Relaxed structures: InGa4AlN6

One point defect at a time was put into InGa4AlN6: N vacancy (site 2 of 6); Ga vacancy (site 2 of 4); In-on-Ga antisite (site 3 of 4). The perfect cell has 36 atoms. Its lattice was held, and the atoms relaxed.

A neutral N vacancy (site 2 of 6) in InGa4AlN6 (P3m1), 36-atom cell, spin-polarized, relaxed in PBE (VASP):
{"group": "P31m", "cell": {"a": 5.642, "c": 16.003}, "sites": [["Al", "3c", 0, 0.3311, 0.1562], ["Ga", "1a", 0, 0, 0.6709], ["Ga", "1a", 0, 0, 0.9924], ["Ga", "2b", "1/3", "2/3", 0.6729], ["Ga", "2b", "1/3", "2/3", 0.9977], ["Ga", "3c", 0, 0.3296, 0.8363], ["Ga", "3c", 0, 0.334, 0.5087], ["In", "1a", 0, 0, 0.3305], ["In", "2b", "1/3", "2/3", 0.3292], ["N", "1a", 0, 0, 0.1912], ["N", "1a", 0, 0, 0.5484], ["N", "2b", "1/3", "2/3", 0.1897], ["N", "2b", "1/3", "2/3", 0.5499], ["N", "2b", "1/3", "2/3", 0.8751], ["N", "3c", 0, 0.3308, 0.0364], ["N", "3c", 0, 0.331, 0.713], ["N", "3c", 0, 0.3345, 0.3873]]}

A neutral Ga vacancy (site 2 of 4) in InGa4AlN6 (P3m1), 36-atom cell, spin-polarized, relaxed in PBE (VASP):
{"group": "P31m", "cell": {"a": 5.642, "c": 16.003}, "sites": [["Al", "3c", 0, 0.3324, 0.1571], ["Ga", "1a", 0, 0, 0.9973], ["Ga", "2b", "1/3", "2/3", 0.6686], ["Ga", "2b", "1/3", "2/3", 0.9988], ["Ga", "3c", 0, 0.3342, 0.8356], ["Ga", "3c", 0, 0.3355, 0.5085], ["In", "1a", 0, 0, 0.3309], ["In", "2b", "1/3", "2/3", 0.3288], ["N", "1a", 0, 0, 0.1928], ["N", "1a", 0, 0, 0.5348], ["N", "1a", 0, 0, 0.8736], ["N", "2b", "1/3", "2/3", 0.1915], ["N", "2b", "1/3", "2/3", 0.5468], ["N", "2b", "1/3", "2/3", 0.8768], ["N", "3c", 0, 0.3322, 0.0388], ["N", "3c", 0, 0.3357, 0.3861], ["N", "3c", 0, 0.3782, 0.7161]]}

A neutral In-on-Ga antisite (site 3 of 4) in InGa4AlN6 (P3m1), 36-atom cell, relaxed in PBE (VASP):
{"group": "P31m", "cell": {"a": 5.642, "c": 16.003}, "sites": [["Al", "1a", 0, 0, 0.1567], ["Al", "2b", "1/3", "2/3", 0.155], ["Ga", "1a", 0, 0, 0.8345], ["Ga", "2b", "1/3", "2/3", 0.5095], ["Ga", "2b", "1/3", "2/3", 0.8366], ["Ga", "3c", 0, 0.6619, 0.6741], ["Ga", "3c", 0, 0.6677, 0.9975], ["In", "1a", 0, 0, 0.5079], ["In", "3c", 0, 0.6593, 0.3272], ["N", "1a", 0, 0, 0.0383], ["N", "1a", 0, 0, 0.3752], ["N", "1a", 0, 0, 0.7107], ["N", "2b", "1/3", "2/3", 0.0369], ["N", "2b", "1/3", "2/3", 0.3875], ["N", "2b", "1/3", "2/3", 0.7145], ["N", "3c", 0, 0.6425, 0.552], ["N", "3c", 0, 0.6646, 0.1898], ["N", "3c", 0, 0.6679, 0.875]]}
